Relaxed structures: In2Au2Sn

In In2Au2Sn, every Sn atom was replaced by Pd or Ag. Each began in the structure of In2Au2Sn, and the atoms and the lattice relaxed within its symmetry.

In2Au2Sn (P-3m1), relaxed in mBEEF (VASP):
{"group": "P-3m1", "cell": {"a": 4.532, "c": 6.552}, "sites": [["Au", "2d", "1/3", "2/3", 0.2134], ["In", "2d", "1/3", "2/3", 0.6539], ["Sn", "1a", 0, 0, 0]]}

In2Au2Pd (P-3m1), unstable to distortion according to a learned potential, relaxed in mBEEF (VASP):
{"group": "P-3m1", "cell": {"a": 4.527, "c": 5.659}, "sites": [["Au", "2d", "1/3", "2/3", 0.1883], ["In", "2d", "1/3", "2/3", 0.6805], ["Pd", "1a", 0, 0, 0]]}

In2Au2Ag (P-3m1), relaxed in PBEsol (our DFT code):
{"group": "P-3m1", "cell": {"a": 4.618, "c": 5.59}, "sites": [["Ag", "1a", 0, 0, 0], ["Au", "2d", "1/3", "2/3", 0.1783], ["In", "2d", "1/3", "2/3", 0.6702]]}

In2Au2Ag (P-3m1), relaxed in mBEEF (VASP):
{"group": "P-3m1", "cell": {"a": 4.658, "c": 5.554}, "sites": [["Ag", "1a", 0, 0, 0], ["Au", "2d", "1/3", "2/3", 0.1831], ["In", "2d", "1/3", "2/3", 0.6747]]}
